Crystal record: Ca4Hf3ZrS12 (Pm)

This crystal was modelled from SrZrS3 (Pnma) by replacing Sr by Ca, then replacing 75% of the Zr by Hf in an ordered pattern.

Method
PBEsol: plane-wave DFT (our DFT code), gave the structure
HSE06@PBE: hybrid DFT (GPAW), at the PBEsol geometry
MACE-MPA-0: machine-learned potential, relaxed for itself

Computing times, on virtual CPUs of a shared Intel Xeon (Granite Rapids) server
Method | k-points | One run
PBEsol (our DFT code) | 3×5×2 | 94 s on 1 CPU
r2SCAN (our DFT code) | 3×5×2 | 3.3 min on 1 CPU
HSE06@PBE (GPAW) | 2×3×1 | not given
MACE-MPA-0 | n/a | under 1 s on 1 CPU
One run is the wall time to compute the 20-atom cell from scratch, at fixed geometry with those k-points, plus any analysis of its bands, orbitals and charges, which differs between methods.

The formation energy's elemental references include the S8 molecule.

Structure
The crystal is monoclinic (Pm). Its primitive cell in fractional coordinates:
a, b, c = 8.208, 3.679, 13.776 Å; α, β, γ = 90°, 89.92°, 90°
S 0.6599 0.75 0.4601
S 0.1774 0.25 0.791
S 0.502 0.25 0.1051
S 0.0007 0.25 0.3954
S 0.3402 0.25 0.5398
S 0.9989 0.75 0.6048
S 0.1604 0.75 0.0428
S 0.6775 0.25 0.7068
S 0.3226 0.75 0.2934
S 0.8225 0.75 0.2067
S 0.8419 0.25 0.96
S 0.5002 0.75 0.8948
Ca 0.0973 0.25 0.1998
Ca 0.9007 0.75 0.8008
Ca 0.598 0.25 0.3011
Ca 0.4032 0.75 0.6984
Hf 0.6912 0.75 0.0465
Hf 0.1916 0.75 0.4536
Hf 0.8084 0.25 0.5464
Zr 0.3055 0.25 0.9529

Properties
Method | Band gap (eV) | Formation energy (eV/atom) | Volume per atom (Å³) | Bulk modulus (GPa)
PBEsol | 0.45 | −1.821 | 20.80 | n/a
HSE06@PBE | 1.51 | n/a | n/a | n/a
MACE-MPA-0 | n/a | −1.752 | 21.78 | 54

In PBEsol the gap is direct; the valence edge is mainly S p; the conduction edge is mainly Hf d and Zr d.

Stability
At 0 K, MACE-MPA-0 finds no imaginary vibration in a supercell of 40 atoms.